Relaxed structures: Cu4As

Films of Cu4As were cut with (100), (110) or (101) faces. Each has the bulk's composition, and bare surfaces. The in-plane lattice was held at the bulk's, and all atoms relaxed.

Cu4As (I4/m), relaxed in PBEsol (Quantum ESPRESSO):
{"group": "I4/m", "cell": {"a": 5.797, "c": 3.661}, "sites": [["As", "2a", 0, 0, 0], ["Cu", "8h", 0.1034, 0.6927, 0.5]]}

The (100) surface of Cu4As (I4/m), 8.7 Å film, relaxed in PBEsol (Quantum ESPRESSO):
15
Lattice="5.7974 0 0 0 3.6611 0 0 0 21.0357" pbc="T T F"
Cu 0.594 1.831 6.756
Cu 4.725 0 7.161
As 2.994 1.831 7.469
Cu 1.195 0 8.22
Cu 5.178 1.831 8.858
Cu 3.473 0 9.377
Cu 1.836 1.831 9.837
As 0 0 10.518
Cu 3.962 1.831 11.198
Cu 2.324 0 11.658
Cu 0.619 1.831 12.178
Cu 4.602 0 12.815
As 2.803 1.831 13.567
Cu 1.073 0 13.875
Cu 5.203 1.831 14.279

The (110) surface of Cu4As (I4/m), 12.3 Å film, relaxed in PBEsol (Quantum ESPRESSO):
15
Lattice="4.4895 0.004 0 -1.4957 3.3416 0 0 0 24.5704" pbc="T T F"
Cu 0.756 0.338 6.761
Cu 1.389 2.627 7.409
As 3.576 1.601 7.859
Cu 1.585 0.709 9.106
Cu 2.297 3.034 9.851
Cu 0.034 2.021 10.517
Cu 2.216 0.992 11.453
As 0 0 12.285
Cu 0.778 2.354 13.118
Cu 2.96 1.325 14.053
Cu 0.697 0.312 14.719
Cu 1.409 2.636 15.465
As -0.582 1.745 16.712
Cu 1.605 0.718 17.162
Cu 2.238 3.007 17.81

The (101) surface of Cu4As (I4/m), 9.3 Å film, relaxed in PBEsol (Quantum ESPRESSO):
15
Lattice="4.4895 0.0015 0 -0.7479 4.4268 0 0 0 21.6627" pbc="T T F"
Cu 1.474 1.219 6.798
Cu 3.013 4.385 7.203
As 0.8 3.377 7.445
Cu 3.229 2.096 8.288
Cu 0.761 0.808 9.108
Cu 2.265 4.189 9.588
Cu 0.031 3.03 10.195
As 2.249 1.895 10.831
Cu -0.023 0.758 11.468
Cu 1.484 4.028 12.075
Cu 3.737 2.982 12.555
Cu 1.268 1.693 13.375
As 3.697 0.413 14.218
Cu 0.737 3.831 14.459
Cu 3.024 2.571 14.865
